Relaxed structures: TaAg

Films of TaAg with (001) faces were cut to different thicknesses. Each has the bulk's composition, and bare surfaces. The in-plane lattice was held at the bulk's, and all atoms relaxed.

The (001) surface of TaAg (P4/nmm), 6.0 Å film, relaxed in r2SCAN (VASP):
4
Lattice="3.4023 0 0 0 3.4023 0 0 0 17.6224" pbc="T T F"
Ta 1.701 0 6.573
Ag 0 1.701 8.074
Ag 1.701 0 9.549
Ta 0 1.701 11.05

The (001) surface of TaAg (P4/nmm), 6.0 Å film, relaxed in PBEsol (VASP):
4
Lattice="3.3818 0 0 0 3.3818 0 0 0 17.6224" pbc="T T F"
Ta 1.691 0 6.596
Ag 0 1.691 8.081
Ag 1.691 0 9.541
Ta 0 1.691 11.027

The (001) surface of TaAg (P4/nmm), 12.1 Å film, relaxed in r2SCAN (VASP):
8
Lattice="3.4023 0 0 0 3.4023 0 0 0 23.658" pbc="T T F"
Ta 1.701 0 6.567
Ag 0 1.701 8.005
Ag 1.701 0 9.461
Ta 0 1.701 11.142
Ta 1.701 0 12.516
Ag 0 1.701 14.197
Ag 1.701 0 15.653
Ta 0 1.701 17.091

The (001) surface of TaAg (P4/nmm), 12.1 Å film, relaxed in PBEsol (VASP):
8
Lattice="3.3818 0 0 0 3.3818 0 0 0 23.658" pbc="T T F"
Ta 1.691 0 6.632
Ag 0 1.691 8.053
Ag 1.691 0 9.493
Ta 0 1.691 11.143
Ta 1.691 0 12.515
Ag 0 1.691 14.165
Ag 1.691 0 15.605
Ta 0 1.691 17.026

The (001) surface of TaAg (P4/nmm), 18.1 Å film, relaxed in r2SCAN (VASP):
12
Lattice="3.4023 0 0 0 3.4023 0 0 0 29.6937" pbc="T T F"
Ta 1.701 0 6.527
Ag 0 1.701 7.967
Ag 1.701 0 9.422
Ta 0 1.701 11.096
Ta 1.701 0 12.485
Ag 0 1.701 14.132
Ag 1.701 0 15.562
Ta 0 1.701 17.209
Ta 1.701 0 18.598
Ag 0 1.701 20.272
Ag 1.701 0 21.726
Ta 0 1.701 23.166

The (001) surface of TaAg (P4/nmm), 18.1 Å film, relaxed in PBEsol (VASP):
12
Lattice="3.3818 0 0 0 3.3818 0 0 0 29.6937" pbc="T T F"
Ta 1.691 0 6.63
Ag 0 1.691 8.054
Ag 1.691 0 9.493
Ta 0 1.691 11.135
Ta 1.691 0 12.526
Ag 0 1.691 14.143
Ag 1.691 0 15.551
Ta 0 1.691 17.168
Ta 1.691 0 18.558
Ag 0 1.691 20.201
Ag 1.691 0 21.64
Ta 0 1.691 23.064
